Relaxed structures: CsHSe

The outermost plane of Cs on both faces of a (100) film of CsHSe was replaced by Na, Rb or Tl. The film has 12 atoms in its cell. They relaxed, at the in-plane lattice that an earlier step gave it.

A (100) film of CsHSe, about 10 Å thick (on the ordered crystal's own axes), relaxed in PBEsol (our DFT code):
12
Lattice="5.5532 0 0 0 7.3843 0 0 0 20.2165" pbc="T T F"
Se 4.165 2.046 6.708
Cs 4.165 5.817 6.688
H 1.388 7.247 7.708
H 4.165 1.657 8.141
Cs 1.388 2.683 8.906
Se 1.388 6.327 8.874
Se 4.165 3.201 11.342
Cs 4.165 6.846 11.311
H 1.388 0.488 12.076
H 4.165 2.282 12.508
Se 1.388 0.098 13.509
Cs 1.388 3.712 13.528

A (100) film of CsHSe, about 10 Å thick (on the ordered crystal's own axes), relaxed in r2SCAN (VASP):
12
Lattice="5.5532 0 0 0 7.3843 0 0 0 20.2165" pbc="T T F"
Se 4.165 2.054 6.542
Cs 4.165 5.794 6.472
H 1.388 7.225 7.626
H 4.165 1.513 7.912
Se 1.388 6.313 8.78
Cs 1.388 2.672 8.9
Cs 4.165 6.857 11.317
Se 4.165 3.216 11.436
H 1.388 0.631 12.304
H 4.165 2.304 12.591
Se 1.388 0.091 13.674
Cs 1.388 3.735 13.745

A (100) film of CsHSe, about 10 Å thick (on the ordered crystal's own axes), with Na for the outermost Cs, relaxed in PBEsol (our DFT code):
12
Lattice="5.5532 0 0 0 7.3843 0 0 0 19.8443" pbc="T T F"
Se 4.165 1.749 6.813
Na 4.165 6.348 7.276
H 1.388 7.241 7.396
H 4.165 1.643 8.298
Se 1.388 6.273 8.522
Cs 1.388 2.727 8.642
Cs 4.165 6.802 11.202
Se 4.165 3.256 11.322
H 1.388 0.501 11.546
H 4.165 2.288 12.448
Na 1.388 3.18 12.568
Se 1.388 0.395 13.031

A (100) film of CsHSe, about 10 Å thick (on the ordered crystal's own axes), with Na for the outermost Cs, relaxed in r2SCAN (VASP):
12
Lattice="5.5532 0 0 0 7.3843 0 0 0 19.8443" pbc="T T F"
Se 4.165 1.785 6.698
Na 4.165 6.35 7.074
H 1.388 7.251 7.276
H 4.165 1.525 8.151
Se 1.388 6.252 8.357
Cs 1.388 2.706 8.703
Cs 4.165 6.823 11.141
Se 4.165 3.277 11.488
H 1.388 0.619 11.693
H 4.165 2.278 12.568
Na 1.388 3.179 12.771
Se 1.388 0.36 13.147

A (100) film of CsHSe, about 10 Å thick (on the ordered crystal's own axes), with Rb for the outermost Cs, relaxed in PBEsol (our DFT code):
12
Lattice="5.5532 0 0 0 7.3843 0 0 0 19.8443" pbc="T T F"
Se 4.165 2.041 6.589
Rb 4.165 5.87 6.693
H 1.388 7.248 7.499
H 4.165 1.75 8.046
Se 1.388 6.307 8.648
Cs 1.388 2.682 8.73
Cs 4.165 6.847 11.114
Se 4.165 3.222 11.196
H 1.388 0.395 11.799
H 4.165 2.281 12.345
Rb 1.388 3.659 13.151
Se 1.388 0.104 13.256

A (100) film of CsHSe, about 10 Å thick (on the ordered crystal's own axes), with Rb for the outermost Cs, relaxed in r2SCAN (VASP):
12
Lattice="5.5532 0 0 0 7.3843 0 0 0 19.8443" pbc="T T F"
Se 4.165 2.044 6.42
Rb 4.165 5.833 6.511
H 1.388 7.214 7.408
H 4.165 1.601 7.825
Se 1.388 6.289 8.554
Cs 1.388 2.66 8.722
Cs 4.165 6.869 11.123
Se 4.165 3.24 11.29
H 1.388 0.543 12.02
H 4.165 2.315 12.436
Rb 1.388 3.696 13.334
Se 1.388 0.1 13.424

A (100) film of CsHSe, about 10 Å thick (on the ordered crystal's own axes), with Tl for the outermost Cs, relaxed in PBEsol (our DFT code):
12
Lattice="5.5532 0 0 0 7.3843 0 0 0 19.8443" pbc="T T F"
Se 4.165 0.922 6.895
Tl 4.165 5.57 7.77
H 1.388 7.022 7.966
Cs 1.388 2.673 8.165
H 4.165 1.268 8.344
Se 1.388 6.222 9.217
Se 4.165 3.307 10.627
H 1.388 0.876 11.5
Cs 4.165 6.856 11.679
H 4.165 2.507 11.879
Tl 1.388 3.959 12.075
Se 1.388 1.223 12.949

A (100) film of CsHSe, about 10 Å thick (on the ordered crystal's own axes), with Tl for the outermost Cs, relaxed in r2SCAN (VASP):
12
Lattice="5.5532 0 0 0 7.3843 0 0 0 19.8443" pbc="T T F"
Se 4.165 0.96 6.657
Tl 4.165 5.558 7.447
H 1.388 6.99 7.801
H 4.165 1.151 8.119
Cs 1.388 2.623 8.255
Se 1.388 6.216 9.05
Se 4.165 3.313 10.795
Cs 4.165 6.906 11.59
H 1.388 0.993 11.725
H 4.165 2.539 12.044
Tl 1.388 3.971 12.397
Se 1.388 1.185 13.188
